In3Ga5Al2As2Sb8 (Pm)

In3Ga5Al2As2Sb8 was built from In4AlPSb4 (R3m; itself made from InSb by substitution) by replacing P by As, then replacing 62.5% of the In by Ga in an ordered pattern.

Method
We optimised the atoms and lattice with plane-wave r2SCAN in VASP, keeping the symmetry. For comparison we relaxed it with PBEsol (GPAW) and the machine-learned potential PET-OMat-S+D3(BJ).

Computing times, on virtual CPUs of a shared Intel Xeon server
Method | k-points | One run
r2SCAN (VASP) | 5×3×1 | not given
r2SCAN (GPAW) | 5×3×1 | 26 min on 8 CPUs
PBEsol (GPAW) | 5×3×1 | 4.7 min on 4 CPUs
rSCAN (VASP) | 5×3×1 | not given
HSE06 (VASP) | 3×2×1 | not given
PET-OMat-S+D3(BJ) | n/a | under 1 s on 1 CPU
One run is the wall time to compute the 20-atom cell from scratch, at fixed geometry with those k-points, plus any analysis of its bands, orbitals and charges, which differs between methods.

Properties
Method | Formation energy (eV/atom) | Volume per atom (Å³) | Bulk modulus (GPa)
r2SCAN | −0.238 | 29.63 | n/a
PBEsol | −0.116 | 29.17 | n/a
PET-OMat-S+D3(BJ) | −0.071 | 29.47 | 49

It has no band gap in r2SCAN.

Stability
At 0 K, PET-OMat-S+D3(BJ) finds no imaginary vibration in a supercell of 40 atoms. Its r2SCAN energy of mixing from In4AlAsSb4 and Ga4AlAsSb4 in the R3m structure is +22 meV/atom.

Structure
The crystal is monoclinic (Pm). Its primitive cell in fractional coordinates:
a, b, c = 4.375, 7.599, 18.007 Å; α, β, γ = 98.21°, 90°, 90°
Al 0 0.4 0.2134
Al 0.5 0.9052 0.2107
As 0 0.4494 0.3518
As 0.5 0.9521 0.3482
Ga 0 0.9977 0.0079
Ga 0 0.7995 0.387
Ga 0.5 0.2942 0.3889
Ga 0 0.2005 0.5913
Ga 0 0.5993 0.7995
In 0.5 0.5035 0.01
In 0.5 0.6961 0.5921
In 0.5 0.1016 0.8012
Sb 0.5 0.5551 0.167
Sb 0 0.0508 0.158
Sb 0 0.8604 0.5367
Sb 0.5 0.3351 0.5381
Sb 0.5 0.7393 0.7493
Sb 0 0.2604 0.7413
Sb 0.5 0.141 0.9585
Sb 0 0.6589 0.9489